Monoclinic Hf2SnSiO8 from first principles

Hf2SnSiO8 was built from HfSnO4 (P21/c; itself made from SnO2 by substitution) by making a 2 + 2 superlattice of Sn and Si (010) planes ({100} on the underlying tetragonal axes).

Structure relaxed by PBE in the program GPAW. Also run on that structure: the hybrid PBE0@PBE (GPAW). Relaxed separately: the machine-learned potential SevenNet-l3i5+D3(BJ).

Computing times, on virtual CPUs of a shared server
Method | k-points | One run
PBE (GPAW) | 4×4×2 | 6.1 min on 8 CPUs
PBE0@PBE (GPAW) | 2×2×1 | 1.7 min on 6 CPUs
SevenNet-l3i5+D3(BJ) | n/a | 2.1 s on 1 CPU
One run is the wall time to compute the 24-atom cell from scratch, at fixed geometry with those k-points, plus any analysis of its bands, orbitals and charges, which differs between methods.

data_Hf2SnSiO8
_symmetry_space_group_name_H-M 'Pc'
_symmetry_Int_Tables_number 7
_cell_length_a 5.612
_cell_length_b 9.464
_cell_length_c 5.606
_cell_angle_alpha 90
_cell_angle_beta 112.03
_cell_angle_gamma 90
loop_
_atom_site_label
_atom_site_fract_x
_atom_site_fract_y
_atom_site_fract_z
O1 0.6849 0.1971 0.8788
O2 0.6432 0.2773 0.3577
O3 0.3084 0.0331 0.1251
O4 0.3537 0.5384 0.1395
O5 0.8724 0.0166 0.6837
O6 0.8483 0.472 0.1448
O7 0.1373 0.2154 0.3145
O8 0.1413 0.7423 0.3538
Si1 0.0034 0.1199 0.0111
Sn1 0.9997 0.3662 0.4961
Hf1 0.4982 0.6343 0.4956
Hf2 0.5092 0.1105 0.4992

Property | Method and value
Band gap (eV) | PBE gives 2.84, PBE0@PBE gives 5.35
Formation energy (eV/atom) | PBE gives −2.655, SevenNet-l3i5+D3(BJ) gives −2.811
Volume per atom (Å³) | PBE gives 11.50, SevenNet-l3i5+D3(BJ) gives 11.24
Bulk modulus (GPa) | SevenNet-l3i5+D3(BJ) gives 207

In PBE the gap is direct in this ordered cell; the valence edge is mainly O p; the conduction edge is mainly Hf d, O s and Sn s.

At 0 K, SevenNet-l3i5+D3(BJ) finds no imaginary vibration at the zone centre.